Relaxed structures: In2BPAs2

Films of In2BPAs2 were cut with (010) or (100) faces. Each has the bulk's composition, and bare surfaces. Indices refer to the conventional cell of the ordered crystal (Imm2). On the tetragonal axes of the simpler crystal in which P and As aren't told apart, (010) is of the type {100} and (100) is of the type {100}. The in-plane lattice was held at the bulk's, and all atoms relaxed.

The (010) surface of In2BPAs2 (Imm2), 7.8 Å film, relaxed in r2SCAN:
24
Lattice="3.8508 0 0 0 17.6581 0 0 0 18.8283" pbc="T T F"
As 1.925 14.849 6.156
P 1.925 2.114 6.333
As 1.925 9.59 6.459
In 0 7.953 6.852
In 0 13.37 6.982
B 0 1.468 7.105
In 1.925 3.975 8.07
As 0 5.726 8.143
B 1.925 10.339 8.424
In 1.925 16.097 8.47
P 0 11.418 8.559
As 0 0.221 8.719
As 1.925 9.05 10.109
P 1.925 2.589 10.269
B 0 1.51 10.405
In 0 7.268 10.359
As 1.925 14.555 10.686
In 0 12.804 10.758
B 1.925 10.297 11.723
In 1.925 4.541 11.846
In 1.925 16.782 11.976
As 0 0.761 12.369
P 0 10.943 12.495
As 0 6.02 12.673

The (010) surface of In2BPAs2 (Imm2), 7.8 Å film, relaxed in PBEsol:
24
Lattice="3.8119 0 0 0 17.5908 0 0 0 18.8283" pbc="T T F"
As 1.906 14.853 6.192
P 1.906 2.045 6.296
As 1.906 9.587 6.444
In 0 7.921 6.887
B 0 1.474 7.094
In 0 13.355 7.052
In 1.906 3.875 8.036
As 0 5.673 8.118
B 1.906 10.309 8.409
In 1.906 16.037 8.533
P 0 11.361 8.561
As 0 0.26 8.735
As 1.906 9.056 10.093
P 1.906 2.565 10.268
In 0 7.242 10.295
B 0 1.513 10.419
As 1.906 14.469 10.711
In 0 12.67 10.792
B 1.906 10.269 11.735
In 1.906 4.56 11.776
In 1.906 16.716 11.941
As 0 0.791 12.385
P 0 10.84 12.532
As 0 6.057 12.636

The (100) surface of In2BPAs2 (Imm2), 7.6 Å film, relaxed in r2SCAN:
24
Lattice="17.6581 0 0 0 3.898 0 0 0 18.7194" pbc="T T F"
As 14.387 1.949 6.179
As 9.792 1.949 6.313
P 2.295 1.949 6.471
In 3.804 0 6.762
In 15.899 0 6.894
B 10.432 0 7.228
As 6.053 0 8.027
In 7.783 1.949 8.045
B 1.542 1.949 8.294
As 0.359 0 8.395
In 13.224 1.949 8.541
P 11.549 0 8.802
P 2.72 1.949 9.917
In 4.395 0 10.179
As 9.188 1.949 10.324
B 10.371 0 10.425
In 16.612 0 10.674
As 14.882 1.949 10.693
B 1.603 1.949 11.491
In 7.07 1.949 11.825
In 12.633 1.949 11.957
P 11.124 0 12.249
As 0.963 0 12.406
As 5.558 0 12.541

The (100) surface of In2BPAs2 (Imm2), 7.6 Å film, relaxed in PBEsol:
24
Lattice="17.5908 0 0 0 3.8846 0 0 0 18.7194" pbc="T T F"
As 14.28 1.942 6.217
As 9.79 1.942 6.319
P 2.282 1.942 6.455
In 3.795 0 6.784
In 15.798 0 6.949
B 10.387 0 7.246
As 6.057 0 8.014
In 7.804 1.942 8.062
B 1.539 1.942 8.27
As 0.376 0 8.368
In 13.162 1.942 8.595
P 11.481 0 8.831
P 2.685 1.942 9.889
In 4.366 0 10.124
B 10.334 0 10.45
As 9.171 1.942 10.352
In 16.599 0 10.657
As 14.852 1.942 10.706
B 1.592 1.942 11.474
In 7.002 1.942 11.77
In 12.59 1.942 11.936
P 11.077 0 12.264
As 0.995 0 12.401
As 5.484 0 12.502
